Relaxed structures from a DFT study of B on O's site in MgO (Fm-3m)

They can include metastable forms and reference structures, such as a clean host or a free molecule. Learned potentials proposed many of the starting structures, and made any amorphous part.

A periodic cell (BMg39O38, charge -3), relaxed in r2SCAN:
78
Lattice="-6.306 4.204 6.306 -6.306 -6.306 4.204 6.306 4.204 6.306" pbc="T T T"
O -2.123 -2.118 2.082
O -0.122 -0.12 2.103
Mg -2.113 -0.01 2.106
O -4.203 -1.981 4.073
Mg -6.28 -6.277 4.232
Mg -4.199 -4.203 4.226
Mg -2.126 -2.13 4.229
Mg -4.201 0.003 4.19
O -2.11 0.012 4.198
Mg 0.028 0.033 4.175
O -4.202 2.07 4.175
Mg -2.112 2.111 4.216
Mg 2.097 2.105 4.179
O -0.123 2.108 4.33
O -4.204 4.077 6.185
Mg -6.283 -4.198 6.301
B -4.203 -4.201 6.305
Mg -4.203 -2.124 6.301
O -6.43 -1.977 6.3
O -1.978 -1.977 6.3
Mg -6.32 0.014 6.293
O -4.203 0.007 6.294
Mg -2.087 0.014 6.294
O 0.023 0.021 6.324
O -6.28 2.085 6.322
Mg -4.201 2.086 6.308
O -2.122 2.086 6.324
Mg -0.013 2.117 6.319
O 2.105 2.115 6.311
O -8.417 -2.104 8.398
Mg -6.278 -2.126 8.377
Mg -2.127 -2.128 8.376
Mg -8.392 -0.009 8.393
O -6.284 0.02 8.387
Mg -4.204 0.019 8.402
O -2.125 0.021 8.388
Mg -0.016 -0.011 8.395
Mg -6.319 2.092 8.416
O -4.202 2.099 8.416
Mg -2.087 2.093 8.418
O 0.023 2.085 8.39
Mg 2.104 2.101 8.389
O -1.976 4.084 8.41
Mg -4.204 4.23 8.405
Mg 0.014 4.193 8.414
O 2.104 4.232 8.374
O -4.203 -1.971 8.527
O -8.281 -0.002 10.383
O -0.125 -0.002 10.386
Mg -8.433 -2.073 10.539
O -6.295 -2.094 10.519
Mg -4.204 -2.086 10.512
O -2.113 -2.095 10.517
Mg -6.292 -0.003 10.495
O -4.203 0.036 10.535
Mg -2.115 -0.003 10.495
O -6.295 2.096 10.512
Mg -4.204 2.103 10.52
O -2.114 2.097 10.512
Mg 0.026 2.074 10.535
Mg -2.127 4.238 10.482
O 0.014 4.214 10.505
Mg 0.015 6.314 10.521
O -4.202 4.088 10.639
O -1.974 6.312 10.633
Mg -8.428 0.001 12.613
O -6.293 0.002 12.61
Mg -4.202 0.002 12.61
O -2.112 0.003 12.612
Mg -6.292 2.117 12.605
O -4.203 2.077 12.643
Mg -2.114 2.119 12.604
Mg -4.204 4.209 12.629
O -2.124 4.227 12.629
Mg -2.084 6.321 12.623
O -6.293 2.099 14.704
Mg -4.202 2.091 14.709
O -4.204 4.196 14.708

A periodic cell (BMg39O38, charge -1, atomic moments summing to 1.1 μB), relaxed in r2SCAN:
78
Lattice="-6.306 4.204 6.306 -6.306 -6.306 4.204 6.306 4.204 6.306" pbc="T T T"
O -2.121 -2.12 2.101
O -0.083 -0.082 2.101
Mg -2.118 -0.018 2.104
Mg -4.234 -4.24 4.138
Mg -6.302 -6.303 4.207
O -4.203 -2.065 4.162
Mg -2.111 -2.11 4.218
Mg -4.204 -0.003 4.194
O -2.109 0.008 4.2
Mg 0.011 0.013 4.187
O -4.2 2.08 4.184
Mg -2.103 2.106 4.207
O -0.036 2.107 4.239
Mg 2.134 2.143 4.267
O -4.202 4.12 6.221
Mg -6.37 -4.238 6.273
B -4.203 -4.201 6.305
O -6.342 -2.064 6.302
Mg -4.167 -2.036 6.34
O -2.017 -2.015 6.304
Mg -6.314 0.002 6.299
O -4.201 0.014 6.302
Mg -2.081 0.021 6.297
O 0.021 0.023 6.304
O -6.292 2.089 6.318
Mg -4.2 2.086 6.293
O -2.101 2.101 6.309
Mg -0.002 2.114 6.308
O 2.108 2.115 6.32
O 4.199 4.208 6.311
O -8.406 -2.104 8.4
Mg -6.294 -2.109 8.396
Mg -2.103 -2.1 8.402
Mg -8.404 -0.008 8.403
O -6.305 0.005 8.402
Mg -4.206 0.02 8.418
O -2.114 0.018 8.393
Mg -0.017 0 8.388
Mg -6.325 2.085 8.414
O -4.205 2.092 8.409
Mg -2.092 2.104 8.412
O 0.008 2.102 8.399
Mg 2.099 2.101 8.404
Mg -4.239 4.143 8.371
O -2.063 4.171 8.409
Mg 0.003 4.199 8.411
O 2.1 4.211 8.398
O -4.203 -2.013 8.49
O -0.077 0.001 10.43
Mg -8.418 -2.09 10.519
O -6.306 -2.096 10.516
Mg -4.205 -2.078 10.524
O -8.37 0 10.472
Mg -6.303 0.001 10.504
O -4.206 0.027 10.527
Mg -2.117 0.003 10.491
O -6.297 2.099 10.51
Mg -4.202 2.109 10.517
O -2.107 2.107 10.51
Mg 0.011 2.091 10.519
O -4.202 4.172 10.549
Mg -2.11 4.22 10.498
O 0.007 4.204 10.507
Mg 0.018 6.307 10.526
O -2.023 6.31 10.587
Mg -8.342 0.039 12.642
O -6.289 0.005 12.615
Mg -4.203 0.002 12.61
O -2.117 0 12.606
Mg -6.287 2.125 12.607
O -4.199 2.1 12.619
Mg -2.102 2.112 12.607
Mg -4.199 4.21 12.613
O -2.107 4.209 12.618
Mg -2.083 6.311 12.628
O -6.298 2.102 14.706
Mg -4.201 2.083 14.697
O -4.208 4.196 14.697

A periodic cell (BMg39O38, charge +1, atomic moments summing to 1.2 μB), relaxed in r2SCAN:
78
Lattice="-6.306 4.204 6.306 -6.306 -6.306 4.204 6.306 4.204 6.306" pbc="T T T"
O -2.101 -2.104 2.116
Mg -2.117 -0.008 2.106
O 0.025 0.029 2.097
Mg -4.236 -4.236 4.04
O -4.208 -2.125 4.225
Mg -2.109 -2.111 4.217
Mg -4.205 0.015 4.192
O -2.101 0.001 4.201
Mg 0.009 0.014 4.188
O -4.201 2.103 4.198
Mg -2.115 2.108 4.21
O 0.025 2.111 4.176
Mg 2.137 2.139 4.365
Mg -6.47 -4.166 6.27
B -4.203 -4.202 6.305
O -6.335 -2.07 6.303
O -2.124 -2.126 6.308
Mg -4.238 -1.939 6.335
Mg -6.326 0.025 6.303
O -4.205 0.038 6.302
Mg -2.091 0.018 6.295
O 0.002 0.007 6.289
O -6.301 2.111 6.321
Mg -4.2 2.094 6.289
O -2.092 2.105 6.299
Mg -0.005 2.111 6.315
O 2.105 2.111 6.342
O -4.205 4.181 6.278
Mg -2.099 4.204 6.304
O 4.202 4.205 6.314
O -8.408 -2.1 8.404
Mg -6.306 -2.097 8.406
O -4.201 -2.075 8.433
Mg -2.097 -2.101 8.409
Mg -8.4 -0.004 8.396
O -6.313 0.001 8.411
Mg -4.205 0.012 8.422
O -2.105 -0.004 8.39
Mg -0.018 -0.003 8.381
Mg -6.315 2.089 8.417
O -4.201 2.068 8.409
Mg -2.08 2.082 8.408
O 0.009 2.093 8.408
Mg 2.102 2.106 8.403
Mg -4.167 4.046 8.377
O -2.07 4.177 8.408
Mg 0.024 4.183 8.411
O 2.104 4.196 8.415
O -6.304 -2.099 10.511
Mg -4.205 -2.079 10.531
Mg -0.003 -2.098 10.507
O -8.431 -0.005 10.535
Mg -6.291 -0.001 10.501
O -4.205 0.004 10.513
Mg -2.123 -0.002 10.486
O -0.028 0 10.479
O -6.305 2.105 10.51
Mg -4.202 2.092 10.519
O -2.108 2.102 10.506
Mg -0.005 2.105 10.509
O -4.198 4.232 10.486
Mg -2.094 4.206 10.508
O 0.008 4.209 10.511
O -2.071 6.31 10.539
Mg 0.024 6.313 10.53
Mg -8.242 -0.033 12.645
O -6.265 0 12.612
Mg -4.203 0.002 12.611
O -2.141 0.005 12.609
Mg -6.288 2.115 12.605
O -4.204 2.115 12.601
Mg -2.123 2.129 12.606
Mg -4.202 4.205 12.613
O -2.109 4.218 12.609
Mg -2.081 6.314 12.636
O -6.301 2.106 14.703
Mg -4.201 2.084 14.69
O -4.205 4.2 14.675

A periodic cell (BMg39O38, charge +3), relaxed in r2SCAN:
78
Lattice="-6.306 4.204 6.306 -6.306 -6.306 4.204 6.306 4.204 6.306" pbc="T T T"
O -2.061 -2.066 2.118
Mg -2.158 0.018 2.113
O 0.17 0.166 2.299
B 1.057 1.061 3.144
O 0.165 1.908 4.033
Mg -4.198 -4.211 4.077
O -4.208 -2.141 4.233
Mg -2.141 -2.148 4.205
Mg -4.213 0.012 4.196
O -2.138 -0.005 4.21
O -4.202 2.121 4.185
Mg -2.16 2.101 4.178
Mg -0.202 -0.193 4.395
Mg 2.3 2.29 4.381
Mg -6.49 -4.009 6.116
O -6.296 -2.065 6.29
O -2.127 -2.131 6.303
Mg -4.204 -1.975 6.299
Mg -6.303 0.037 6.293
O -4.205 0.036 6.301
Mg -2.136 0.018 6.336
O -0.008 0.002 6.328
Mg -4.195 2.087 6.259
O -2.062 2.109 6.264
O 2.121 2.121 6.324
O -6.283 2.155 6.34
O 4.245 4.221 6.332
Mg 0.022 2.102 6.357
Mg -4.001 4.032 8.213
O -8.364 -2.12 8.37
O -4.186 -2.076 8.389
Mg -2.05 -2.058 8.4
Mg -6.283 -2.028 8.377
Mg -8.394 0.01 8.388
O -6.307 0.012 8.395
Mg -4.197 0.015 8.402
O -2.095 0.01 8.402
Mg 0.007 0.01 8.396
Mg -6.284 2.054 8.422
O -4.183 2.091 8.397
Mg -2.051 2.08 8.4
O 0.021 2.111 8.408
Mg 2.119 2.12 8.41
O -2.059 4.218 8.392
Mg 0.036 4.21 8.395
O 2.106 4.209 8.411
O -4.399 4.375 10.339
Mg -8.351 -2.106 10.447
O -10.492 -2.087 10.476
O -6.281 -2.127 10.455
Mg -4.195 -2.061 10.542
O -8.429 -0.018 10.528
Mg -6.291 -0.007 10.497
O -4.198 0.001 10.495
Mg -2.131 0.011 10.469
O 0.016 0.013 10.484
O -6.312 2.074 10.514
Mg -4.21 2.053 10.492
O -2.121 2.15 10.494
Mg 0.013 2.153 10.468
Mg -2.024 4.234 10.49
O 0.021 4.227 10.507
O -2.064 6.324 10.495
Mg 0.033 6.321 10.508
Mg -8.274 -0.003 12.605
O -6.269 -0.002 12.595
Mg -4.206 0.015 12.598
O -2.126 0.019 12.594
Mg -6.286 2.072 12.639
O -4.206 2.155 12.565
Mg -2.14 2.164 12.588
O -2.123 4.242 12.568
Mg -4.21 4.234 12.652
Mg -2.048 6.332 12.654
O -6.286 2.114 14.697
Mg -4.187 2.107 14.681
O -4.182 4.216 14.685
Mg -6.284 2.123 16.748

A periodic cell (BMg39O38, charge -2, atomic moments summing to 0.6 μB), relaxed in r2SCAN:
78
Lattice="-6.306 4.204 6.306 -6.306 -6.306 4.204 6.306 4.204 6.306" pbc="T T T"
O -2.113 -2.112 2.096
O -0.077 -0.073 2.108
Mg -2.105 -0.006 2.107
O -4.197 -2.028 4.122
Mg -6.289 -6.29 4.219
Mg -4.246 -4.227 4.18
Mg -2.117 -2.118 4.222
Mg -4.203 -0.001 4.192
O -2.108 0.009 4.2
Mg 0.018 0.021 4.183
O -4.2 2.075 4.178
Mg -2.101 2.108 4.207
Mg 2.146 2.13 4.225
O -0.056 2.104 4.26
O -4.2 4.097 6.199
Mg -6.33 -4.175 6.262
B -4.203 -4.202 6.305
Mg -4.228 -2.074 6.329
O -6.413 -1.992 6.305
O -2.023 -2.024 6.297
Mg -6.327 0.019 6.299
O -4.208 0.012 6.299
Mg -2.092 0.007 6.294
O 0.014 0.015 6.309
O -6.286 2.092 6.327
Mg -4.2 2.085 6.298
O -2.106 2.088 6.307
Mg -0.004 2.113 6.306
O 2.106 2.116 6.315
O 4.199 4.21 6.317
O -8.413 -2.103 8.403
Mg -6.29 -2.113 8.388
Mg -2.116 -2.113 8.39
Mg -8.402 -0.006 8.406
O -6.299 0.019 8.404
Mg -4.206 0.021 8.412
O -2.12 0.014 8.384
Mg -0.015 -0.006 8.386
Mg -6.314 2.099 8.418
O -4.198 2.095 8.412
Mg -2.079 2.088 8.412
O 0.026 2.087 8.392
Mg 2.106 2.1 8.399
O -1.993 4.099 8.405
Mg -4.178 4.181 8.382
Mg 0.017 4.188 8.409
O 2.105 4.22 8.387
O -4.205 -1.99 8.512
O -0.108 0.001 10.398
Mg -8.421 -2.087 10.527
O -6.299 -2.096 10.512
Mg -4.203 -2.082 10.519
O -8.35 0.002 10.451
Mg -6.305 -0.001 10.504
O -4.206 0.032 10.533
Mg -2.119 0 10.49
O -6.298 2.098 10.511
Mg -4.203 2.107 10.519
O -2.112 2.1 10.511
Mg 0.015 2.09 10.526
Mg -2.114 4.22 10.491
O 0.012 4.211 10.506
Mg 0.019 6.311 10.527
O -4.208 4.134 10.589
O -1.992 6.31 10.619
O -6.292 -0.001 12.613
Mg -4.203 0.002 12.61
O -2.114 0.006 12.607
Mg -6.3 2.112 12.604
O -4.205 2.09 12.631
Mg -2.116 2.123 12.608
Mg -4.206 4.211 12.618
O -2.126 4.225 12.626
Mg -2.084 6.317 12.631
Mg -8.383 -0.024 12.653
O -6.298 2.101 14.7
Mg -4.203 2.087 14.702
O -4.206 4.195 14.703

A periodic cell (BMg39O38, atomic moments summing to 1.7 μB), relaxed in r2SCAN:
78
Lattice="-6.306 4.204 6.306 -6.306 -6.306 4.204 6.306 4.204 6.306" pbc="T T T"
O -2.105 -2.11 2.098
Mg -2.111 -0.014 2.102
O -0.03 -0.03 2.099
Mg -4.204 -4.206 4.09
Mg -6.301 -6.3 4.206
O -4.202 -2.075 4.172
Mg -2.102 -2.107 4.207
Mg -4.202 0.009 4.186
O -2.104 0.003 4.2
Mg 0.004 0.006 4.195
O -4.202 2.096 4.197
Mg -2.111 2.104 4.215
O -0.028 2.103 4.232
Mg 2.106 2.103 4.312
Mg -6.417 -4.204 6.302
B -4.202 -4.203 6.303
O -6.334 -2.072 6.301
O -2.068 -2.071 6.303
Mg -4.202 -1.989 6.301
Mg -6.317 0.014 6.298
O -4.202 0.023 6.298
Mg -2.086 0.013 6.297
O 0.008 0.008 6.304
O -6.298 2.103 6.311
Mg -4.202 2.094 6.296
O -2.105 2.102 6.31
Mg -0.012 2.107 6.315
O 2.104 2.107 6.326
O -4.202 4.175 6.273
O 4.203 4.206 6.307
O -8.41 -2.103 8.401
Mg -6.301 -2.108 8.4
O -4.201 -2.072 8.434
Mg -2.102 -2.108 8.401
Mg -8.392 -0.005 8.394
O -6.298 0 8.397
Mg -4.202 0.009 8.412
O -2.106 -0.001 8.396
Mg -0.012 -0.004 8.392
Mg -6.317 2.09 8.411
O -4.202 2.079 8.41
Mg -2.088 2.09 8.41
O 0.008 2.095 8.404
Mg 2.104 2.109 8.397
Mg -4.202 4.092 8.406
O -2.068 4.175 8.406
Mg 0.014 4.191 8.407
O 2.105 4.208 8.4
Mg -8.409 -2.095 10.512
O -6.3 -2.101 10.51
Mg -4.201 -2.087 10.517
O -8.375 0 10.476
Mg -6.293 -0.002 10.493
O -4.203 0.005 10.511
Mg -2.113 -0.002 10.492
O -0.032 -0.001 10.474
O -6.3 2.099 10.508
Mg -4.202 2.092 10.521
O -2.104 2.099 10.508
Mg 0.005 2.097 10.512
O -4.202 4.176 10.538
Mg -2.103 4.21 10.501
O 0.007 4.207 10.506
O -2.066 6.308 10.54
Mg 0.015 6.308 10.522
Mg -8.292 0 12.61
O -6.278 0.001 12.61
Mg -4.202 0.001 12.609
O -2.126 0.001 12.609
Mg -6.292 2.117 12.605
O -4.201 2.099 12.614
Mg -2.111 2.117 12.606
Mg -4.202 4.198 12.617
O -2.106 4.212 12.61
Mg -2.086 6.311 12.621
O -6.3 2.102 14.707
Mg -4.202 2.087 14.701
O -4.202 4.199 14.688

A periodic cell (BMg39O38, charge +2, atomic moments summing to 0.5 μB), relaxed in r2SCAN:
78
Lattice="-6.306 4.204 6.306 -6.306 -6.306 4.204 6.306 4.204 6.306" pbc="T T T"
O -2.068 -2.068 2.098
Mg -2.129 0.021 2.116
O 0.066 0.065 2.359
B 0.96 0.951 3.233
Mg -4.167 -4.172 4.139
O 0.082 1.844 4.117
Mg -2.149 -2.153 4.192
O -4.21 -2.071 4.158
Mg -4.213 0.019 4.187
O -2.169 -0.006 4.219
O -4.193 2.126 4.18
Mg -2.129 2.092 4.176
Mg 2.283 2.278 4.279
Mg -0.257 -0.253 4.458
Mg -6.391 -4.021 6.134
O -6.295 -2.059 6.29
O -2.055 -2.055 6.299
Mg -4.163 -2.037 6.263
Mg -6.289 0.037 6.292
O -4.203 0.029 6.303
Mg -4.192 2.099 6.266
O -2.069 2.118 6.272
Mg 0.025 2.094 6.329
O 2.126 2.123 6.287
O -6.281 2.154 6.331
Mg -2.143 0.026 6.353
O -0.006 0 6.37
Mg -4.016 4.125 8.227
O -8.356 -2.123 8.365
O -4.186 -2.065 8.395
Mg -2.052 -2.055 8.394
Mg -6.276 -2.023 8.373
Mg -8.387 0.016 8.376
O -6.291 0.02 8.381
Mg -4.196 0.026 8.398
O -2.097 0.023 8.415
Mg 0.016 0.015 8.407
Mg -6.286 2.081 8.427
O -4.182 2.126 8.391
Mg -2.062 2.1 8.398
O 0.017 2.12 8.395
Mg 2.121 2.131 8.388
O -2.056 4.22 8.393
Mg 0.034 4.219 8.385
O 2.113 4.228 8.387
Mg -8.351 -2.095 10.445
O -6.276 -2.13 10.45
O -4.46 4.279 10.434
O -10.494 -2.086 10.469
Mg -4.185 -2.067 10.52
O -2.056 -2.079 10.526
O -8.372 -0.019 10.458
Mg -6.291 -0.012 10.493
O -4.196 0.011 10.493
Mg -2.12 0.02 10.481
O 0.012 0.012 10.481
O -6.318 2.037 10.527
Mg -4.217 2.08 10.489
O -2.115 2.156 10.493
Mg 0.023 2.155 10.465
Mg -2.02 4.236 10.488
O 0.021 4.233 10.504
O -2.059 6.32 10.501
Mg 0.033 6.32 10.502
Mg -8.341 0.037 12.57
O -6.282 -0.005 12.6
Mg -4.198 0.017 12.592
O -2.091 0.022 12.589
O -4.198 2.141 12.576
Mg -2.12 2.15 12.585
Mg -4.213 4.233 12.635
O -2.117 4.238 12.565
Mg -2.058 6.335 12.634
Mg -6.282 2.061 12.656
O -6.278 2.11 14.709
Mg -4.176 2.118 14.684
O -4.177 4.221 14.694
Mg -6.282 2.123 16.749

A periodic cell (BMg39O38, charge +5), relaxed in r2SCAN:
78
Lattice="-6.306 4.204 6.306 -6.306 -6.306 4.204 6.306 4.204 6.306" pbc="T T T"
O -2.095 -2.117 2.119
Mg -2.123 -0.017 2.142
O 0.039 0.038 2.132
Mg -4.214 -4.227 3.985
Mg -2.12 -2.138 4.122
O -4.225 -2.164 4.206
O -2.125 -0.059 4.246
Mg -0.057 -0.061 4.209
Mg -4.201 0.052 4.166
O -4.18 2.116 4.215
Mg -2.134 2.103 4.206
O -0.016 2.094 4.165
Mg 1.886 1.9 4.482
Mg -4.43 -1.815 6.095
Mg -6.535 -4.221 6.302
O -6.326 -2.15 6.285
O -0.038 -0.037 6.295
Mg -6.372 0.071 6.282
O -4.211 0.057 6.297
Mg -2.111 0.125 6.289
O -6.354 2.138 6.267
Mg -4.207 2.118 6.291
O -2.11 2.131 6.304
Mg -0.054 2.117 6.347
Mg -2.113 4.173 6.262
O -2.399 -2.396 6.415
O 2.099 2.112 6.354
Mg -6.229 4.199 6.398
Mg 2.094 4.196 6.444
O 4.19 4.189 6.357
B -2.999 -2.986 7.499
O -4.09 -2.395 8.093
O -8.429 -2.096 8.389
Mg -6.418 -2.119 8.38
Mg -8.399 -0.017 8.376
O -6.279 -0.047 8.364
O -2.107 0.017 8.38
Mg -4.209 0.094 8.379
Mg 0.062 0.061 8.36
Mg -6.323 2.077 8.415
O -4.227 2.067 8.404
Mg -2.101 2.097 8.402
O -0.009 2.099 8.409
Mg 2.096 2.099 8.413
Mg -4.211 3.998 8.418
O -2.139 4.207 8.412
Mg 0.047 4.152 8.421
O 2.101 4.184 8.445
Mg -1.764 -1.798 8.742
O -2.395 6.452 10.215
O -4.194 -0.065 10.444
Mg -6.248 -0.027 10.435
O -6.278 -2.11 10.472
O -8.445 -0.017 10.502
O 0.02 -0.024 10.536
O -6.344 2.059 10.537
Mg -4.215 2.064 10.509
O -2.12 2.083 10.496
Mg -0.053 2.083 10.47
Mg -2.117 4.103 10.497
O -4.215 4.202 10.472
O -0.037 4.236 10.504
Mg 0.136 6.308 10.506
O -10.501 -2.05 10.574
Mg -2.145 0.056 10.567
Mg -8.113 -0.205 12.401
O -6.242 -0.004 12.613
Mg -4.189 -0.01 12.612
O -2.166 -0.019 12.619
Mg -6.169 2.089 12.595
O -4.178 2.091 12.581
Mg -2.133 2.111 12.602
Mg -4.195 4.153 12.633
O -2.12 4.252 12.556
Mg -2.115 6.311 12.741
O -6.253 2.091 14.693
Mg -4.173 2.089 14.686
O -4.196 4.197 14.653

A periodic cell (BMg39O38, charge +4, atomic moments summing to 0.5 μB), relaxed in r2SCAN:
78
Lattice="-6.306 4.204 6.306 -6.306 -6.306 4.204 6.306 4.204 6.306" pbc="T T T"
O -2.056 -2.061 2.124
Mg -2.197 0.015 2.107
O 0.216 0.218 2.284
B 0.977 0.977 3.233
Mg -4.196 -4.207 4.037
O 0.221 1.938 3.98
Mg -2.153 -2.163 4.202
O -4.207 -2.147 4.239
Mg -4.219 0.022 4.192
O -2.14 0.01 4.201
O -4.213 2.13 4.188
Mg -2.198 2.112 4.182
Mg -0.26 -0.254 4.446
Mg 2.31 2.304 4.431
Mg -6.539 -4.001 6.111
O -6.279 -2.078 6.288
O -2.124 -2.128 6.295
Mg -4.195 -1.929 6.288
Mg -6.304 0.039 6.291
O -4.205 0.049 6.3
Mg -2.146 0.033 6.349
O -0.002 0.017 6.326
Mg -4.203 2.086 6.257
O -2.061 2.116 6.264
O 2.117 2.119 6.34
O -6.286 2.16 6.345
O 4.246 4.22 6.332
Mg 0.018 2.113 6.391
Mg -3.998 3.986 8.207
O -8.366 -2.122 8.364
O -4.186 -2.087 8.367
Mg -2.051 -2.057 8.393
Mg -6.284 -2.018 8.373
Mg -8.389 0.006 8.384
O -6.306 0.003 8.394
Mg -4.194 0.01 8.402
O -2.09 0.008 8.403
Mg 0.006 0.011 8.398
Mg -6.286 2.021 8.418
O -4.19 2.08 8.405
Mg -2.05 2.074 8.409
O 0.015 2.111 8.418
Mg 2.115 2.122 8.415
O -2.077 4.233 8.396
Mg 0.034 4.21 8.399
O 2.093 4.205 8.413
O -4.377 4.431 10.295
Mg -8.349 -2.102 10.444
O -10.495 -2.073 10.489
O -6.281 -2.133 10.452
Mg -4.199 -2.058 10.547
O -8.437 -0.019 10.533
Mg -6.29 -0.02 10.496
O -4.203 -0.012 10.492
Mg -2.14 0.004 10.464
O 0.026 0.005 10.499
Mg -4.203 2.015 10.495
O -6.303 2.067 10.506
O -2.124 2.149 10.496
Mg 0.015 2.151 10.47
Mg -1.997 4.233 10.491
O 0.025 4.227 10.51
O -2.076 6.323 10.478
Mg 0.034 6.321 10.512
Mg -8.228 0.005 12.596
O -6.257 -0.001 12.595
Mg -4.212 0.013 12.599
O -2.141 0.013 12.6
O -4.208 2.165 12.555
Mg -2.146 2.171 12.584
O -2.124 4.247 12.564
Mg -6.276 2.063 12.652
Mg -4.204 4.237 12.679
Mg -2.042 6.335 12.664
O -6.288 2.117 14.695
Mg -4.191 2.108 14.676
O -4.178 4.215 14.681
Mg -6.286 2.121 16.725

A periodic cell (BMg80O79, charge -3), relaxed in r2SCAN:
160
Lattice="-4.204 8.408 8.408 -8.408 8.408 -4.204 -4.204 -8.408 8.408" pbc="T T T"
Mg -8.421 6.292 -2.103
O -6.306 6.279 -2.101
O -8.537 8.279 -2.105
O -4.203 2.102 -0.015
Mg -2.112 2.102 -0.018
O -10.506 4.202 0
Mg -8.405 4.207 0.005
O -6.298 4.196 -0.004
Mg -4.199 4.207 -0.002
O -8.417 6.28 0.007
Mg -6.307 6.293 0.014
Mg -8.379 8.438 -0.034
Mg -6.308 0.005 2.116
O -4.205 0.002 2.099
Mg -2.116 -0.014 2.098
O -10.5 2.102 2.079
Mg -8.388 2.102 2.092
O -6.261 2.102 2.069
Mg -4.195 2.102 2.096
O -2.126 2.102 2.093
Mg -10.505 4.217 2.088
O -8.394 4.209 2.079
Mg -6.308 4.198 2.116
O -4.205 4.202 2.099
O -10.512 6.339 2.07
Mg -8.408 6.306 2.103
O -6.304 6.272 2.136
Mg -10.508 8.413 2.089
O -8.422 8.402 2.126
Mg -6.311 8.394 2.117
O -10.555 10.51 2.136
Mg -8.428 10.51 2.113
Mg -10.508 12.607 2.089
O -10.506 -0.128 4.077
O -8.275 2.102 4.078
O -10.506 4.331 4.077
Mg -6.31 -2.092 4.213
O -4.204 -2.102 4.205
Mg -2.098 -2.091 4.196
Mg -12.578 0.031 4.233
Mg -8.436 0.03 4.239
O -6.275 -0.004 4.202
Mg -4.204 -0.007 4.205
O -2.133 -0.004 4.207
Mg -10.505 2.103 4.218
Mg -6.289 2.102 4.202
O -4.204 2.102 4.205
Mg -2.119 2.102 4.208
Mg -12.578 4.174 4.233
Mg -8.436 4.174 4.239
O -6.275 4.208 4.202
Mg -4.204 4.211 4.205
O -2.133 4.208 4.207
Mg -10.509 6.32 4.192
O -8.399 6.332 4.199
Mg -6.31 6.295 4.213
O -4.204 6.306 4.205
O -10.518 8.416 4.209
Mg -8.411 8.405 4.2
O -6.31 8.41 4.205
O -12.612 10.51 4.221
Mg -10.521 10.51 4.205
O -8.425 10.51 4.205
O -10.518 12.604 4.209
Mg -6.292 -4.21 6.309
O -4.206 -4.201 6.277
Mg -8.395 -2.116 6.308
O -6.273 -2.136 6.305
Mg -4.195 -2.113 6.311
O -8.278 -0.129 6.31
Mg -10.51 0.012 6.305
Mg -6.291 -0.014 6.312
O -4.203 0.002 6.311
Mg -12.6 2.103 6.304
B -10.51 2.102 6.307
Mg -8.42 2.101 6.308
O -6.282 2.102 6.317
Mg -4.213 2.102 6.314
Mg -10.509 4.192 6.307
Mg -6.292 4.217 6.312
O -4.203 4.202 6.311
O -12.742 4.332 6.303
O -8.279 4.333 6.31
Mg -12.625 6.32 6.305
O -10.51 6.333 6.307
Mg -8.395 6.32 6.308
O -6.273 6.34 6.305
Mg -4.195 6.317 6.312
O -12.608 8.416 6.314
Mg -10.51 8.404 6.307
O -8.412 8.416 6.299
Mg -6.292 8.413 6.309
Mg -12.612 10.51 6.318
O -10.51 10.51 6.307
Mg -8.408 10.51 6.296
O -12.608 12.604 6.314
Mg -10.51 12.616 6.307
O -8.412 12.604 6.299
O -4.329 -6.306 8.278
O -6.33 -4.198 8.395
O -8.402 -2.128 8.418
Mg -6.306 -2.102 8.409
O -4.21 -2.076 8.4
Mg -8.442 0.031 8.379
O -6.282 -0.006 8.423
Mg -4.208 -0.003 8.411
Mg -10.515 2.101 8.396
Mg -6.296 2.102 8.428
Mg -12.583 4.173 8.374
Mg -8.442 4.173 8.38
O -6.282 4.209 8.423
Mg -4.208 4.207 8.412
O -12.621 6.332 8.415
Mg -10.511 6.32 8.422
O -8.402 6.332 8.418
Mg -6.306 6.306 8.409
O -4.21 6.28 8.4
O -14.71 8.41 8.408
Mg -12.61 8.405 8.413
O -10.502 8.416 8.404
Mg -8.403 8.405 8.406
O -6.329 8.402 8.395
Mg -14.707 10.51 8.418
O -12.596 10.51 8.409
Mg -10.499 10.51 8.408
O -10.514 -0.127 8.537
O -12.745 2.102 8.535
O -8.283 2.102 8.54
O -10.514 4.332 8.537
Mg -6.321 -4.19 10.506
Mg -8.417 -2.091 10.506
O -6.339 -2.068 10.513
O -8.406 -0.004 10.541
Mg -6.32 0.005 10.508
O -10.52 2.102 10.534
Mg -8.406 2.102 10.527
O -12.626 4.21 10.534
Mg -10.515 4.217 10.525
O -8.406 4.207 10.541
Mg -6.32 4.198 10.508
O -14.716 6.272 10.478
Mg -12.612 6.306 10.511
O -10.508 6.34 10.544
Mg -8.417 6.295 10.506
O -6.339 6.272 10.513
Mg -14.709 8.395 10.497
O -12.598 8.402 10.487
O -6.273 2.102 10.555
Mg -6.302 -2.113 12.604
Mg -8.408 -0.007 12.613
Mg -10.517 2.102 12.603
O -8.408 2.102 12.613
Mg -12.615 4.207 12.608
O -10.514 4.202 12.613
Mg -8.408 4.211 12.613
Mg -14.712 6.292 12.6
O -12.603 6.28 12.607
O -8.41 -0.004 14.685
O -10.543 2.102 14.671
Mg -8.411 2.102 14.698
